Relaxed structures: Ba2Au6AgZn

Films of Ba2Au6AgZn with (010) faces were cut to different thicknesses. Each has the bulk's composition, and bare surfaces. Indices refer to the conventional cell of the ordered crystal (C2/m). On the hexagonal axes of the simpler crystal in which Zn and Ag aren't told apart, (010) is of the type {11-20}. The in-plane lattice was held at the bulk's, and all atoms relaxed.

Ba2Au6AgZn (C2/m), relaxed in LDA (SIESTA):
{"group": "C2/m", "cell": {"a": 11.752, "b": 6.815, "c": 7.095, "beta": 122.87}, "sites": [["Ag", "2a", 0, 0, 0], ["Au", "4i", 0.2445, 0.5, 0.6546], ["Au", "8j", 0.0493, 0.2082, 0.3522], ["Ba", "4i", 0.2165, 0.5, 0.1495], ["Zn", "2d", 0, 0.5, 0.5]]}

The (010) surface of Ba2Au6AgZn (C2/m), 6.9 Å film, relaxed in PBEsol (our DFT code):
20
Lattice="10.0446 -0.0007 0 -0.5289 7.0771 0 0 0 19.2778" pbc="T T F"
Au 5.519 1.244 6.473
Au 3.996 5.832 6.473
Ag 4.758 3.538 7.595
Ba 2.73 0.677 8.077
Au 7.37 2.807 8.053
Au 2.145 4.27 8.053
Ba 6.786 6.4 8.077
Zn -0.264 3.539 8.198
Au 9.538 1.333 9.352
Au -0.023 5.743 9.352
Au 5.264 2.204 9.926
Au 4.252 4.872 9.926
Zn 5.022 0 11.08
Au 7.432 0.731 11.225
Ba 2.028 2.861 11.201
Ba 7.488 4.215 11.201
Au 2.084 6.345 11.225
Ag 0 0 11.682
Au 9.283 2.293 12.805
Au 0.232 4.783 12.805

The (010) surface of Ba2Au6AgZn (C2/m), 6.9 Å film, relaxed in r2SCAN (our DFT code):
20
Lattice="10.085 -0.0582 0 -0.5715 7.2577 0 0 0 19.2778" pbc="T T F"
Au 5.525 1.228 6.497
Au 3.988 5.972 6.497
Ag 4.757 3.6 7.487
Au 7.392 2.908 7.98
Au 2.121 4.292 7.98
Ba 2.639 0.618 8.064
Ba 6.875 6.581 8.064
Zn -0.286 3.629 8.263
Au 9.628 1.378 9.489
Au -0.114 5.821 9.489
Au 5.214 2.164 9.789
Au 4.299 5.036 9.789
Zn 5.043 -0.029 11.015
Ba 2.118 2.981 11.213
Ba 7.395 4.218 11.213
Au 7.45 0.634 11.298
Au 2.064 6.565 11.298
Ag 0 0 11.791
Au 9.317 2.314 12.781
Au 0.197 4.886 12.781

The (010) surface of Ba2Au6AgZn (C2/m), 6.9 Å film, relaxed in LDA (SIESTA):
20
Lattice="9.9088 -0.0008 0 -0.5218 7.0632 0 0 0 19.2778" pbc="T T F"
Au 5.455 1.217 6.535
Au 3.932 5.845 6.535
Ag 4.693 3.531 7.481
Au 7.286 2.824 8.021
Au 2.101 4.239 8.021
Ba 2.565 0.661 8.101
Ba 6.822 6.401 8.101
Zn -0.261 3.532 8.259
Au 9.445 1.414 9.551
Au -0.058 5.648 9.551
Au 5.157 2.116 9.726
Au 4.23 4.946 9.726
Zn 4.954 0 11.019
Ba 2.129 2.87 11.176
Ba 7.258 4.193 11.176
Au 7.316 0.707 11.256
Au 2.071 6.356 11.256
Ag 0 0 11.797
Au 9.147 2.313 12.742
Au 0.24 4.749 12.742

The (010) surface of Ba2Au6AgZn (C2/m), 10.3 Å film, relaxed in PBEsol (our DFT code):
30
Lattice="10.0446 -0.0007 0 -0.5289 7.0771 0 0 0 22.724" pbc="T T F"
Au 5.525 1.213 6.645
Au 3.991 5.863 6.645
Ag 4.758 3.538 7.746
Zn -0.264 3.539 7.761
Au 7.401 2.869 7.958
Au 2.114 4.207 7.958
Ba 2.403 0.558 8.159
Ba 7.112 6.519 8.159
Au 5.408 1.602 9.493
Au 4.108 5.474 9.493
Au 9.351 2.178 9.911
Au 0.165 4.898 9.911
Ag 0 0 11.362
Zn 5.022 0 11.362
Au 7.446 0.643 11.362
Ba 2.619 3.063 11.362
Ba 6.897 4.014 11.362
Au 2.069 6.434 11.362
Au 9.351 2.178 12.813
Au 0.165 4.898 12.813
Au 5.408 1.602 13.231
Au 4.108 5.474 13.231
Ba 2.403 0.558 14.565
Ba 7.112 6.519 14.565
Au 7.401 2.869 14.766
Au 2.114 4.207 14.766
Zn -0.264 3.539 14.963
Ag 4.758 3.538 14.978
Au 5.525 1.213 16.079
Au 3.991 5.863 16.079

The (010) surface of Ba2Au6AgZn (C2/m), 10.3 Å film, relaxed in r2SCAN (our DFT code):
30
Lattice="10.085 -0.0582 0 -0.5715 7.2577 0 0 0 22.724" pbc="T T F"
Au 5.485 1.222 6.63
Au 4.028 5.977 6.63
Ag 4.757 3.6 7.714
Zn -0.286 3.629 7.772
Au 7.411 2.908 7.901
Au 2.103 4.291 7.901
Ba 2.415 0.511 8.141
Ba 7.098 6.689 8.141
Au 5.377 1.671 9.524
Au 4.137 5.528 9.524
Au 9.446 2.116 9.848
Au 0.068 5.083 9.848
Ag 0 0 11.362
Zn 5.043 -0.029 11.362
Au 7.476 0.621 11.362
Ba 2.544 3.143 11.362
Ba 6.969 4.057 11.362
Au 2.037 6.579 11.362
Au 9.446 2.116 12.876
Au 0.068 5.083 12.876
Au 5.377 1.671 13.2
Au 4.137 5.528 13.2
Ba 2.415 0.511 14.583
Ba 7.098 6.689 14.583
Au 7.411 2.908 14.823
Au 2.103 4.291 14.823
Zn -0.286 3.629 14.952
Ag 4.757 3.6 15.01
Au 5.485 1.222 16.094
Au 4.028 5.977 16.094

The (010) surface of Ba2Au6AgZn (C2/m), 10.3 Å film, relaxed in LDA (SIESTA):
30
Lattice="9.9088 -0.0008 0 -0.5218 7.0632 0 0 0 22.724" pbc="T T F"
Au 5.432 1.213 6.684
Au 3.955 5.849 6.684
Zn -0.261 3.532 7.716
Ag 4.693 3.531 7.786
Au 7.302 2.871 8.026
Au 2.085 4.192 8.026
Ba 2.304 0.565 8.227
Ba 7.083 6.497 8.227
Au 5.275 1.598 9.528
Au 4.112 5.464 9.528
Au 9.323 2.16 9.889
Au 0.064 4.903 9.889
Ag 0 0 11.362
Zn 4.954 0 11.362
Au 7.354 0.671 11.362
Ba 2.592 3.051 11.362
Ba 6.795 4.012 11.362
Au 2.033 6.391 11.362
Au 9.323 2.16 12.835
Au 0.064 4.903 12.835
Au 5.275 1.598 13.196
Au 4.112 5.464 13.196
Ba 2.304 0.565 14.497
Ba 7.083 6.497 14.497
Au 7.302 2.871 14.698
Au 2.085 4.192 14.698
Ag 4.693 3.531 14.938
Zn -0.261 3.532 15.008
Au 5.432 1.213 16.04
Au 3.955 5.849 16.04

The (010) surface of Ba2Au6AgZn (C2/m), 13.8 Å film, relaxed in PBEsol (our DFT code):
40
Lattice="10.0446 -0.0007 0 -0.5289 7.0771 0 0 0 26.1701" pbc="T T F"
Au 5.535 1.199 6.73
Au 3.981 5.878 6.73
Zn -0.264 3.539 7.703
Ag 4.758 3.538 7.737
Au 7.399 2.893 7.94
Au 2.117 4.183 7.94
Ba 2.416 0.576 8.256
Ba 7.099 6.5 8.256
Au 5.437 1.721 9.592
Au 4.079 5.355 9.592
Au 9.352 2.168 9.829
Au 0.164 4.909 9.829
Ag 0 0 11.269
Zn 5.022 0 11.352
Au 7.439 0.651 11.413
Au 2.077 6.425 11.413
Ba 2.631 3.073 11.503
Ba 6.885 4.003 11.503
Au 9.407 2.19 12.701
Au 0.108 4.886 12.701
Au 5.395 1.348 13.47
Au 4.121 5.729 13.47
Ba 2.127 0.465 14.667
Ba 7.389 6.611 14.667
Au 7.364 2.887 14.757
Zn -0.264 3.539 14.818
Au 2.152 4.19 14.757
Ag 4.758 3.538 14.901
Au 5.45 1.37 16.342
Au 4.065 5.707 16.342
Au 9.366 1.816 16.579
Au 0.15 5.26 16.579
Ba 2.342 2.962 17.915
Ba 7.174 4.114 17.915
Au 7.404 0.644 18.23
Au 2.112 6.432 18.23
Ag 0 0 18.433
Zn 5.022 0 18.467
Au 9.268 2.339 19.44
Au 0.248 4.738 19.44

The (010) surface of Ba2Au6AgZn (C2/m), 13.8 Å film, relaxed in r2SCAN (our DFT code):
40
Lattice="10.085 -0.0582 0 -0.5715 7.2577 0 0 0 26.1701" pbc="T T F"
Au 5.494 1.211 6.71
Au 4.019 5.989 6.71
Zn -0.286 3.629 7.702
Ag 4.757 3.6 7.731
Au 7.411 2.926 7.904
Au 2.102 4.274 7.904
Ba 2.404 0.532 8.205
Ba 7.11 6.668 8.205
Au 5.414 1.74 9.595
Au 4.099 5.46 9.595
Au 9.482 2.08 9.748
Au 0.032 5.119 9.748
Ag 0 0 11.328
Zn 5.043 -0.029 11.35
Au 7.471 0.614 11.387
Au 2.043 6.586 11.387
Ba 2.59 3.16 11.463
Ba 6.924 4.039 11.463
Au 9.468 2.199 12.683
Au 0.046 5.001 12.683
Au 5.374 1.343 13.487
Au 4.139 5.857 13.487
Ba 2.167 0.439 14.707
Ba 7.347 6.76 14.707
Au 7.371 2.928 14.783
Zn -0.286 3.629 14.82
Ag 4.757 3.6 14.842
Au 2.143 4.272 14.783
Au 5.36 1.462 16.422
Au 4.153 5.738 16.422
Au 9.428 1.802 16.575
Au 0.086 5.398 16.575
Ba 2.353 3.068 17.965
Ba 7.16 4.132 17.965
Au 7.431 0.616 18.266
Au 2.083 6.584 18.266
Ag 0 0 18.439
Zn 5.043 -0.029 18.468
Au 9.348 2.331 19.46
Au 0.166 4.869 19.46

The (010) surface of Ba2Au6AgZn (C2/m), 13.8 Å film, relaxed in LDA (SIESTA):
40
Lattice="9.9088 -0.0008 0 -0.5218 7.0632 0 0 0 26.1701" pbc="T T F"
Au 5.483 1.181 6.792
Au 3.904 5.881 6.792
Ag 4.693 3.531 7.642
Zn -0.261 3.532 7.722
Au 7.296 2.915 8.056
Au 2.091 4.147 8.056
Ba 2.361 0.574 8.397
Ba 7.026 6.488 8.397
Au 5.253 1.878 9.67
Au 4.134 5.185 9.67
Au 9.302 2.17 9.894
Au 0.085 4.892 9.894
Zn 4.954 0 11.238
Ag 0 0 11.325
Au 7.333 0.7 11.488
Au 2.054 6.362 11.488
Ba 2.581 3.024 11.557
Ba 6.805 4.038 11.557
Au 9.37 2.158 12.81
Au 0.017 4.904 12.81
Au 5.232 1.372 13.36
Au 4.155 5.69 13.36
Ba 2.112 0.507 14.613
Ba 7.275 6.556 14.613
Au 7.269 2.83 14.682
Au 2.118 4.232 14.682
Ag 4.693 3.531 14.845
Zn -0.261 3.532 14.933
Au 5.3 1.36 16.276
Au 4.087 5.702 16.276
Au 9.349 1.652 16.501
Au 0.038 5.41 16.501
Ba 2.333 2.957 17.773
Ba 7.054 4.105 17.773
Au 7.306 0.615 18.114
Au 2.081 6.447 18.114
Zn 4.954 0 18.448
Ag 0 0 18.528
Au 9.119 2.349 19.378
Au 0.268 4.713 19.378
